Relaxed structures: NaAlSi

One point defect at a time was put into NaAlSi: Na vacancy; Si-on-Al antisite; Al-on-Si antisite. The perfect cell has 24 atoms. Its lattice was held, and the atoms relaxed.

A neutral Na vacancy in NaAlSi (P4/nmm), 24-atom cell, relaxed in r2SCAN (VASP):
{"group": "I4mm", "cell": {"a": 8.215, "c": 14.597}, "sites": [["Al", "8d", 0, 0.2466, 0.0002], ["Al", "8d", 0, 0.2486, 0.4976], ["Na", "2a", 0, 0, 0.8161], ["Na", "4b", 0, 0.5, 0.3185], ["Na", "8c", 0.2416, 0.2416, 0.1852], ["Si", "2a", 0, 0, 0.1066], ["Si", "2a", 0, 0, 0.604], ["Si", "4b", 0, 0.5, 0.1033], ["Si", "8c", 0.2491, 0.2491, 0.8948]]}

A neutral Si-on-Al antisite in NaAlSi (P4/nmm), 24-atom cell, relaxed in r2SCAN (VASP):
{"group": "I-4m2", "cell": {"a": 8.215, "c": 14.597}, "sites": [["Al", "2a", 0, 0, 0], ["Al", "4f", 0, 0.5, 0.5023], ["Al", "8g", 0.2473, 0.2473, 0], ["Na", "8i", 0, 0.2491, 0.1813], ["Na", "8i", 0, 0.2503, 0.6808], ["Si", "2b", 0, 0, 0.5], ["Si", "8i", 0, 0.2446, 0.399], ["Si", "8i", 0, 0.2491, 0.895]]}

A neutral Si-on-Al antisite in NaAlSi (P4/nmm), 24-atom cell, relaxed in PBEsol (VASP):
{"group": "I-4m2", "cell": {"a": 8.206, "c": 14.594}, "sites": [["Al", "2a", 0, 0, 0], ["Al", "4f", 0, 0.5, 0.5018], ["Al", "8g", 0.2475, 0.2475, 0], ["Na", "8i", 0, 0.249, 0.1818], ["Na", "8i", 0, 0.2509, 0.6811], ["Si", "2b", 0, 0, 0.5], ["Si", "8i", 0, 0.2439, 0.398], ["Si", "8i", 0, 0.2491, 0.8943]]}

A neutral Al-on-Si antisite in NaAlSi (P4/nmm), 24-atom cell, relaxed in r2SCAN (VASP):
{"group": "I4mm", "cell": {"a": 8.215, "c": 14.597}, "sites": [["Al", "2a", 0, 0, 0.1164], ["Al", "8d", 0, 0.2471, 0.9993], ["Al", "8d", 0, 0.2518, 0.4991], ["Na", "2a", 0, 0, 0.3237], ["Na", "2a", 0, 0, 0.8188], ["Na", "4b", 0, 0.5, 0.3171], ["Na", "8c", 0.2465, 0.2465, 0.6817], ["Si", "2a", 0, 0, 0.6023], ["Si", "4b", 0, 0.5, 0.1037], ["Si", "8c", 0.2499, 0.2499, 0.3942]]}

A neutral Al-on-Si antisite in NaAlSi (P4/nmm), 24-atom cell, relaxed in PBEsol (VASP):
{"group": "I4mm", "cell": {"a": 8.206, "c": 14.594}, "sites": [["Al", "2a", 0, 0, 0.1175], ["Al", "8d", 0, 0.2468, 0.9993], ["Al", "8d", 0, 0.2519, 0.4988], ["Na", "2a", 0, 0, 0.3234], ["Na", "2a", 0, 0, 0.8182], ["Na", "4b", 0, 0.5, 0.3169], ["Na", "8c", 0.2465, 0.2465, 0.6825], ["Si", "2a", 0, 0, 0.6028], ["Si", "4b", 0, 0.5, 0.1042], ["Si", "8c", 0.25, 0.25, 0.3933]]}
